Relaxed structures: PtSe2

In PtSe2, one Pt atom in 9 was replaced by Rh, Sb or Bi. All runs used one cell of 27 atoms, in which the atoms and the lattice relaxed.

Rh substituting for Pt in PtSe2 (P-3m1), 1 in 9, relaxed in r2SCAN+D3(BJ) (VASP):
{"group": "R-3m", "cell": {"a": 11.208, "c": 15.292}, "sites": [["Pt", "6c", 0, 0, 0.3326], ["Pt", "18f", 0, 0.3329, 0], ["Rh", "3a", 0, 0, 0], ["Se", "18h", 0.1098, 0.2195, 0.9166], ["Se", "18h", 0.1106, 0.5553, 0.2499], ["Se", "18h", 0.1111, 0.5556, 0.9152]]}

Rh substituting for Pt in PtSe2 (P-3m1), 1 in 9, relaxed in rev-vdW-DF2 (VASP):
{"group": "R-3m", "cell": {"a": 11.325, "c": 14.969}, "sites": [["Pt", "6c", 0, 0, 0.333], ["Pt", "18f", 0, 0.3327, 0], ["Rh", "3a", 0, 0, 0], ["Se", "18h", 0.1093, 0.2187, 0.9146], ["Se", "18h", 0.1104, 0.5552, 0.2475], ["Se", "18h", 0.1111, 0.2221, 0.2465]]}

Sb substituting for Pt in PtSe2 (P-3m1), 1 in 9, relaxed in r2SCAN+D3(BJ) (VASP):
{"group": "R-3m", "cell": {"a": 11.186, "c": 16.264}, "sites": [["Pt", "6c", 0, 0, 0.3327], ["Pt", "18f", 0, 0.3344, 0], ["Sb", "3a", 0, 0, 0], ["Se", "18h", 0.0979, 0.5489, 0.5801], ["Se", "18h", 0.1106, 0.2211, 0.5863], ["Se", "18h", 0.1106, 0.5553, 0.9194]]}

Sb substituting for Pt in PtSe2 (P-3m1), 1 in 9, relaxed in rev-vdW-DF2 (VASP):
{"group": "R-3m", "cell": {"a": 11.375, "c": 15.341}, "sites": [["Pt", "6c", 0, 0, 0.3325], ["Pt", "18f", 0, 0.3348, 0], ["Sb", "3a", 0, 0, 0], ["Se", "18h", 0.0974, 0.5487, 0.5752], ["Se", "18h", 0.1105, 0.2209, 0.5818], ["Se", "18h", 0.1106, 0.5553, 0.9146]]}

Bi substituting for Pt in PtSe2 (P-3m1), 1 in 9, relaxed in r2SCAN+D3(BJ) (VASP):
{"group": "R-3m", "cell": {"a": 11.217, "c": 16.646}, "sites": [["Bi", "3a", 0, 0, 0], ["Pt", "6c", 0, 0, 0.3324], ["Pt", "18f", 0, 0.3357, 0], ["Se", "18h", 0.0888, 0.5444, 0.5802], ["Se", "18h", 0.1105, 0.2209, 0.5888], ["Se", "18h", 0.1111, 0.2221, 0.2541]]}

Bi substituting for Pt in PtSe2 (P-3m1), 1 in 9, relaxed in rev-vdW-DF2 (VASP) (doubtful: it relaxed to a cell whose proportions differ from the given one's by over 8%):
{"group": "R-3m", "cell": {"a": 11.44, "c": 15.313}, "sites": [["Bi", "3a", 0, 0, 0], ["Pt", "6c", 0, 0, 0.3319], ["Pt", "18f", 0, 0.3368, 0], ["Se", "18h", 0.0897, 0.5448, 0.5739], ["Se", "18h", 0.11, 0.22, 0.5825], ["Se", "18h", 0.111, 0.2221, 0.2474]]}
